Relaxed structures: SnSiO4

Biaxial strain was applied to SnSiO4 in the (001) plane. Positive strain is tensile. Indices refer to the conventional cell of the ordered crystal (P21). The atoms and the rest of the lattice relaxed, so that the only stress is the imposed one.

SnSiO4 (P21), relaxed in PBEsol (VASP):
{"group": "P2_1", "cell": {"a": 5.256, "b": 8.854, "c": 5.29, "beta": 118.84}, "sites": [["O", "2a", 0.0921, 0.9382, 0.563], ["O", "2a", 0.252, 0.481, 0.9962], ["O", "2a", 0.3814, 0.2715, 0.7029], ["O", "2a", 0.4435, 0.5622, 0.6388], ["Si", "2a", 0.2457, 0.4363, 0.6933], ["Sn", "2a", 0.4298, 0.0608, 0.6506]]}

SnSiO4 (P21), +1% biaxial strain in the (001) plane, relaxed in PBEsol (VASP):
{"group": "P2_1", "cell": {"a": 5.289, "b": 8.94, "c": 5.309, "beta": 119.38}, "sites": [["O", "2a", 0.0079, 0.0176, 0.7399], ["O", "2a", 0.301, 0.2293, 0.6223], ["O", "2a", 0.3618, 0.9425, 0.545], ["O", "2a", 0.4297, 0.5577, 0.9153], ["Si", "2a", 0.3111, 0.0637, 0.7482], ["Sn", "2a", 0.3482, 0.4391, 0.5784]]}

SnSiO4 (P21), +2% biaxial strain in the (001) plane, relaxed in PBEsol (VASP):
{"group": "P2_1", "cell": {"a": 5.283, "b": 9.029, "c": 5.333, "beta": 119.34}, "sites": [["O", "2a", 0.1712, 0.0524, 0.5313], ["O", "2a", 0.2798, 0.483, 0.2698], ["O", "2a", 0.3207, 0.7698, 0.6265], ["O", "2a", 0.4991, 0.9474, 0.0756], ["Si", "2a", 0.4266, 0.9362, 0.741], ["Sn", "2a", 0.2396, 0.5611, 0.5879]]}

SnSiO4 (P21), +3% biaxial strain in the (001) plane, relaxed in PBEsol (VASP):
{"group": "P2_1", "cell": {"a": 5.276, "b": 9.117, "c": 5.324, "beta": 118.58}, "sites": [["O", "2a", 0.1588, 0.047, 0.5162], ["O", "2a", 0.2922, 0.4833, 0.2816], ["O", "2a", 0.3197, 0.769, 0.631], ["O", "2a", 0.4834, 0.9533, 0.0647], ["Si", "2a", 0.4158, 0.9361, 0.7326], ["Sn", "2a", 0.2494, 0.5613, 0.5987]]}

SnSiO4 (P21), +3% biaxial strain in the (001) plane, other dimensions held, relaxed in PBEsol (VASP):
{"group": "P2_1", "cell": {"a": 5.329, "b": 9.117, "c": 5.409, "beta": 119.45}, "sites": [["O", "2a", 0.1557, 0.0465, 0.5175], ["O", "2a", 0.2975, 0.4835, 0.2902], ["O", "2a", 0.3222, 0.7688, 0.631], ["O", "2a", 0.4913, 0.9536, 0.06], ["Si", "2a", 0.4168, 0.9364, 0.7299], ["Sn", "2a", 0.251, 0.5611, 0.5996]]}
